Relaxed structures: Ti3Ga5

In Ti3Ga5, one Ti atom in 12 (next to 8 Ga and 4 Ti) was replaced by Mn, Ta or W. All runs used one cell of 32 atoms, in which the atoms and the lattice relaxed.

Ti3Ga5 (Pmmm), relaxed in HSE06:
{"group": "Pmmm", "cell": {"a": 3.834, "b": 4.015, "c": 8.051}, "sites": [["Ga", "1c", 0, 0, 0.5], ["Ga", "1f", 0.5, 0.5, 0], ["Ga", "1h", 0.5, 0.5, 0.5], ["Ga", "2r", 0, 0.5, 0.2346], ["Ti", "1a", 0, 0, 0], ["Ti", "2s", 0.5, 0, 0.2681]]}

Mn substituting for Ti (next to 8 Ga and 4 Ti) in Ti3Ga5 (Pmmm), 1 in 12, spin-polarized, relaxed in r2SCAN:
{"group": "Fmmm", "cell": {"a": 7.935, "b": 15.417, "c": 16.091}, "sites": [["Ga", "8c", 0, 0.25, 0.25], ["Ga", "8i", 0, 0, 0.2494], ["Ga", "16j", 0.25, 0.25, 0.1178], ["Ga", "16k", 0.25, 0.1253, 0.25], ["Ga", "16n", 0.2477, 0, 0.1171], ["Ga", "16o", 0.2473, 0.1251, 0], ["Mn", "4a", 0, 0, 0], ["Ti", "4b", 0, 0, 0.5], ["Ti", "8h", 0, 0.2492, 0.5], ["Ti", "16m", 0, 0.124, 0.3658], ["Ti", "16m", 0, 0.1251, 0.1342]]}

Mn substituting for Ti (next to 8 Ga and 4 Ti) in Ti3Ga5 (Pmmm), 1 in 12, spin-polarized, relaxed in PBEsol:
{"group": "Fmmm", "cell": {"a": 7.858, "b": 15.289, "c": 16.015}, "sites": [["Ga", "8c", 0, 0.25, 0.25], ["Ga", "8i", 0, 0, 0.2494], ["Ga", "16j", 0.25, 0.25, 0.1178], ["Ga", "16k", 0.25, 0.1251, 0.25], ["Ga", "16n", 0.2462, 0, 0.1163], ["Ga", "16o", 0.245, 0.124, 0], ["Mn", "4a", 0, 0, 0], ["Ti", "4b", 0, 0, 0.5], ["Ti", "8h", 0, 0.2479, 0.5], ["Ti", "16m", 0, 0.1237, 0.366], ["Ti", "16m", 0, 0.125, 0.1337]]}

Ta substituting for Ti (next to 8 Ga and 4 Ti) in Ti3Ga5 (Pmmm), 1 in 12, relaxed in r2SCAN:
{"group": "Fmmm", "cell": {"a": 7.998, "b": 15.283, "c": 16.219}, "sites": [["Ga", "8c", 0, 0.25, 0.25], ["Ga", "8i", 0, 0, 0.2501], ["Ga", "16j", 0.25, 0.25, 0.1172], ["Ga", "16k", 0.25, 0.1252, 0.25], ["Ga", "16n", 0.2476, 0, 0.3818], ["Ga", "16o", 0.2474, 0.1255, 0.5], ["Ta", "4a", 0, 0, 0], ["Ti", "4b", 0, 0, 0.5], ["Ti", "8h", 0, 0.2494, 0], ["Ti", "16m", 0, 0.1243, 0.135], ["Ti", "16m", 0, 0.1253, 0.3645]]}

Ta substituting for Ti (next to 8 Ga and 4 Ti) in Ti3Ga5 (Pmmm), 1 in 12, relaxed in PBEsol:
{"group": "Fmmm", "cell": {"a": 7.939, "b": 15.193, "c": 16.145}, "sites": [["Ga", "8c", 0, 0.25, 0.25], ["Ga", "8i", 0, 0, 0.2501], ["Ga", "16j", 0.25, 0.25, 0.1173], ["Ga", "16k", 0.25, 0.1252, 0.25], ["Ga", "16n", 0.2475, 0, 0.3817], ["Ga", "16o", 0.2472, 0.1256, 0.5], ["Ta", "4a", 0, 0, 0], ["Ti", "4b", 0, 0, 0.5], ["Ti", "8h", 0, 0.2493, 0], ["Ti", "16m", 0, 0.1242, 0.1348], ["Ti", "16m", 0, 0.1253, 0.3646]]}

W substituting for Ti (next to 8 Ga and 4 Ti) in Ti3Ga5 (Pmmm), 1 in 12, relaxed in r2SCAN:
{"group": "Fmmm", "cell": {"a": 7.986, "b": 15.236, "c": 16.183}, "sites": [["Ga", "8c", 0, 0.25, 0.25], ["Ga", "8i", 0, 0, 0.25], ["Ga", "16j", 0.25, 0.25, 0.1172], ["Ga", "16k", 0.25, 0.1249, 0.25], ["Ga", "16n", 0.2487, 0, 0.3827], ["Ga", "16o", 0.2489, 0.1247, 0.5], ["Ti", "4b", 0, 0, 0.5], ["Ti", "8h", 0, 0.25, 0.5], ["Ti", "16m", 0, 0.1234, 0.134], ["Ti", "16m", 0, 0.1247, 0.3645], ["W", "4a", 0, 0, 0]]}

W substituting for Ti (next to 8 Ga and 4 Ti) in Ti3Ga5 (Pmmm), 1 in 12, relaxed in PBEsol:
{"group": "Fmmm", "cell": {"a": 7.928, "b": 15.141, "c": 16.121}, "sites": [["Ga", "8c", 0, 0.25, 0.25], ["Ga", "8i", 0, 0, 0.25], ["Ga", "16j", 0.25, 0.25, 0.1173], ["Ga", "16k", 0.25, 0.125, 0.25], ["Ga", "16n", 0.2487, 0, 0.3825], ["Ga", "16o", 0.2488, 0.1248, 0.5], ["Ti", "4b", 0, 0, 0.5], ["Ti", "8h", 0, 0.25, 0.5], ["Ti", "16m", 0, 0.1234, 0.1339], ["Ti", "16m", 0, 0.1247, 0.3647], ["W", "4a", 0, 0, 0]]}

W substituting for Ti (next to 8 Ga and 4 Ti) in Ti3Ga5 (Pmmm), 1 in 12, relaxed in HSE06:
{"group": "Fmmm", "cell": {"a": 8.015, "b": 15.251, "c": 16.155}, "sites": [["Ga", "8c", 0, 0.25, 0.25], ["Ga", "8i", 0, 0, 0.25], ["Ga", "16j", 0.25, 0.25, 0.1172], ["Ga", "16k", 0.25, 0.1248, 0.25], ["Ga", "16n", 0.2488, 0, 0.3824], ["Ga", "16o", 0.2489, 0.1247, 0.5], ["Ti", "4b", 0, 0, 0.5], ["Ti", "8h", 0, 0.25, 0], ["Ti", "16m", 0, 0.1238, 0.1333], ["Ti", "16m", 0, 0.1248, 0.3653], ["W", "4a", 0, 0, 0]]}
